Tetragonal VFe4S4 from first principles

This crystal was modelled from V5S4 (I4/m) by replacing 80% of the V by Fe in an ordered pattern.

Method
Structure relaxed by PBEsol in the program VASP. Also run on that structure: r2SCAN (VASP). Relaxed separately: the machine-learned potential MACE-MPA-0.

Computing times, on virtual CPUs of a shared Intel Xeon server
Method | k-points | One run
PBEsol (VASP) | 11×11×11 | not given
r2SCAN (VASP) | 11×11×11 | not given
MACE-MPA-0 | n/a | under 1 s on 1 CPU
PBEsol+DMFT (w2dynamics) | 12×12×12 | 19 min on 8 CPUs
One run is the wall time to compute the 9-atom cell from scratch, at fixed geometry with those k-points, plus any analysis of its bands, orbitals and charges, which differs between methods. DMFT's k-points and times are for primitive cells, which can have fewer atoms, and one run covers its bands and all the iterations of its loop.

The formation energy's elemental references include the S8 molecule. Bulk VFe4S4 was computed with parallel spins. At its relaxed geometry under PBEsol, one antiparallel start ends about 50 meV per magnetic atom higher, and no other order was tried.

Properties
Formation energy (eV/atom): PBEsol gives −0.536, MACE-MPA-0 gives −0.386
Spin moment per atom (μB): PBEsol gives 0.39, r2SCAN gives 1.08
Volume per atom (Å³): PBEsol gives 12.53, MACE-MPA-0 gives 13.60
Bulk modulus (GPa): MACE-MPA-0 gives 49

It has no band gap in PBEsol, and the states at the Fermi level are mainly Fe d. Dynamical mean-field theory (PBEsol+DMFT in w2dynamics; U = 6.6 eV and J = 0.82 eV on Fe d; U = 4.9 eV and J = 0.64 eV on V d; a static U of 3 eV on S p) describes the paramagnet at 600 K. Such results depend on U and J, and some true Mott insulators stay metals. The paramagnet is a metal whose quasiparticles are damped, so its mass enhancement is rough. It has a mass enhancement of 2.2 and unscreened d moments of up to 0.8 μB.

Stability
At 0 K, MACE-MPA-0 finds no imaginary vibration in a supercell of 18 atoms. Its PBEsol energy of mixing from V5S4 and Fe5S4 in the I4/m structure is +38 meV/atom.

Structure
The crystal is tetragonal (I4/m). Its primitive cell in extended XYZ format, in Å:
9
Lattice="0 0 -3.3077 4.1293 -4.1293 -1.6539 -4.1293 -4.1293 1.6539" pbc="T T T"
S -1.891 -3.651 -1.654
S 1.891 -4.607 -1.654
S 0.478 -2.238 -3.308
S -0.478 -6.021 0
V 0 0 0
Fe -0.928 -1.671 -1.654
Fe 0.928 -6.587 -1.654
Fe 2.458 -3.201 -3.308
Fe -2.458 -5.058 0